Relaxed structures: Cd6SSe5

In Cd6SSe5, a fraction x of the Cd atoms was replaced by Mg. Every composition used one cell of 12 atoms with 6 of these sites, and the atoms and the lattice relaxed.

Cd6SSe5 (P31m), relaxed in r2SCAN (VASP):
{"group": "P31m", "cell": {"a": 7.47, "c": 7.032}, "sites": [["Cd", "1a", 0, 0, 0.5137], ["Cd", "2b", "1/3", "2/3", 0.4983], ["Cd", "3c", 0, 0.3235, 0.9964], ["S", "1a", 0, 0, 0.877], ["Se", "2b", "1/3", "2/3", 0.8766], ["Se", "3c", 0, 0.3299, 0.3751]]}

Cd6SSe5 (P31m), relaxed in PBEsol+D3(BJ) (SIESTA):
{"group": "P31m", "cell": {"a": 7.349, "c": 6.924}, "sites": [["Cd", "1a", 0, 0, 0.5151], ["Cd", "2b", "1/3", "2/3", 0.4987], ["Cd", "3c", 0, 0.3225, 0.9961], ["S", "1a", 0, 0, 0.8771], ["Se", "2b", "1/3", "2/3", 0.8768], ["Se", "3c", 0, 0.3297, 0.3745]]}

Mg2Cd4SSe5 (P1), relaxed in PBEsol (VASP):
12
Lattice="7.3456 0.0039 0.0015 -3.6694 6.3563 -0.0031 0.0014 -0.0026 6.9126" pbc="T T T"
Se -1.182 2.147 2.542
Se 2.414 4.267 2.615
Se -1.219 6.32 2.614
Cd 3.693 2.126 3.444
Mg -0.004 4.229 3.448
Cd -0.007 0.021 3.55
Se -0.025 4.187 6.015
S 7.32 0.04 6.087
Se 3.723 2.115 6.084
Mg -1.173 2.047 6.882
Cd 2.469 4.297 6.887
Cd -1.288 6.341 6.886

Mg2Cd4SSe5 (P1), relaxed in PBEsol+D3(BJ) (SIESTA):
12
Lattice="7.2988 0.0049 0.0023 -3.6452 6.3151 -0.005 0.0021 -0.0042 6.8667" pbc="T T T"
Se -1.171 2.133 2.523
Se 2.407 4.243 2.595
Se -1.21 6.283 2.592
Cd 3.674 2.114 3.422
Mg 0.001 4.205 3.424
Cd -0.004 0.024 3.535
S 7.275 0.031 6.047
Se 3.694 2.096 6.045
Se -0.024 4.157 5.977
Mg -1.168 2.028 6.833
Cd 2.455 4.271 6.839
Cd -1.287 6.295 6.836

Mg3Cd3SSe5 (Cm), relaxed in PBEsol (VASP):
{"group": "Cm", "cell": {"a": 7.313, "b": 12.684, "c": 6.872, "beta": 90.05}, "sites": [["Cd", "2a", 0.4964, 0.5, 0.4872], ["Cd", "4b", 0.1632, 0.1629, 0.0028], ["Mg", "2a", 0.1775, 0.5, 0.0034], ["Mg", "4b", 0.0001, 0.3344, 0.5031], ["S", "2a", 0.494, 0.5, 0.1181], ["Se", "2a", 0.162, 0.5, 0.6293], ["Se", "4b", 0.0044, 0.3369, 0.1289], ["Se", "4b", 0.1673, 0.1684, 0.6186]]}

Mg3Cd3SSe5 (Cm), relaxed in PBEsol+D3(BJ) (SIESTA):
{"group": "Cm", "cell": {"a": 7.271, "b": 12.62, "c": 6.829, "beta": 90.07}, "sites": [["Cd", "2a", 0.4958, 0.5, 0.4863], ["Cd", "4b", 0.1633, 0.1624, 0.0032], ["Mg", "2a", 0.178, 0.5, 0.0034], ["Mg", "4b", 0.4997, 0.1658, 0.5032], ["S", "2a", 0.4952, 0.5, 0.1182], ["Se", "2a", 0.1618, 0.5, 0.6291], ["Se", "4b", 0.0049, 0.3367, 0.1285], ["Se", "4b", 0.1667, 0.168, 0.619]]}

Mg5CdSSe5 (P31m), relaxed in PBEsol (VASP):
{"group": "P31m", "cell": {"a": 7.27, "c": 6.778}, "sites": [["Cd", "1a", 0, 0, 0.5134], ["Mg", "2b", "1/3", "2/3", 0.4986], ["Mg", "3c", 0, 0.3236, 0.9934], ["S", "1a", 0, 0, 0.8884], ["Se", "2b", "1/3", "2/3", 0.8777], ["Se", "3c", 0, 0.3371, 0.3735]]}

Mg5CdSSe5 (P31m), relaxed in PBEsol+D3(BJ) (SIESTA):
{"group": "P31m", "cell": {"a": 7.252, "c": 6.73}, "sites": [["Cd", "1a", 0, 0, 0.5149], ["Mg", "2b", "1/3", "2/3", 0.4978], ["Mg", "3c", 0, 0.3235, 0.9924], ["S", "1a", 0, 0, 0.8891], ["Se", "2b", "1/3", "2/3", 0.8784], ["Se", "3c", 0, 0.3364, 0.3739]]}

Mg6SSe5 (P31m), relaxed in PBEsol (VASP):
{"group": "P31m", "cell": {"a": 7.252, "c": 6.719}, "sites": [["Mg", "1a", 0, 0, 0.5138], ["Mg", "2b", "1/3", "2/3", 0.4959], ["Mg", "3c", 0, 0.3221, 0.9937], ["S", "1a", 0, 0, 0.879], ["Se", "2b", "1/3", "2/3", 0.8789], ["Se", "3c", 0, 0.3294, 0.3772]]}

Mg6SSe5 (P31m), relaxed in PBEsol+D3(BJ) (SIESTA):
{"group": "P31m", "cell": {"a": 7.247, "c": 6.665}, "sites": [["Mg", "1a", 0, 0, 0.5128], ["Mg", "2b", "1/3", "2/3", 0.495], ["Mg", "3c", 0, 0.3219, 0.9925], ["S", "1a", 0, 0, 0.8799], ["Se", "2b", "1/3", "2/3", 0.8803], ["Se", "3c", 0, 0.3294, 0.3781]]}
